Crystal record: Cs6Ag2TeO (P-3m1)

This crystal was derived from Cs6Ag2SO (P-3m1; itself made from Cs3AuO by substitution) by replacing S by Te.

We optimised the atoms and lattice with plane-wave PBEsol in VASP, keeping the symmetry. We then ran the hybrid HSE06@PBE (GPAW) and r2SCAN (VASP) on the result. For comparison we relaxed it with the machine-learned potential MACE-MPA-0.

Computing times, on virtual CPUs of a shared server
Method | k-points | One run
PBEsol (VASP) | 4×4×3 | not given
r2SCAN (VASP) | 4×4×3 | not given
HSE06@PBE (GPAW) | 2×2×2 | 3.6 min on 6 CPUs
MACE-MPA-0 | n/a | under 1 s on 1 CPU
One run is the wall time to compute the 10-atom cell from scratch, at fixed geometry with those k-points, plus any analysis of its bands, orbitals and charges, which differs between methods.

A machine-learned potential finds that this structure, once disturbed, distorts and gains at least 9 meV per atom. Spin-orbit coupling is left out of the properties listed below, though the crystal holds Te.

The crystal is trigonal, P-3m1 (No. 164), with a = 8.256 Å, c = 9.025 Å. Its sites are O 1a (0, 0, 0); Te 1b (0, 0, 1/2); Ag 2d (2/3, 1/3, 0.126); Cs 6i (0.1583, 0.3167, 0.189).

At 0 K, MACE-MPA-0 finds almost no stiffness against one strain.

Property | Method and value
Band gap (eV) | PBEsol gives 1.51, HSE06@PBE gives 2.19, r2SCAN gives 1.84
Formation energy (eV/atom) | PBEsol gives −0.491, MACE-MPA-0 gives −0.534
Volume per atom (Å³) | PBEsol gives 53.27, MACE-MPA-0 gives 60.48
Harmonic-mean electron mass (m_e) | PBEsol gives 0.973
Harmonic-mean hole mass (m_e) | PBEsol gives 1.16

In PBEsol the gap is direct; the valence edge is mainly Te p.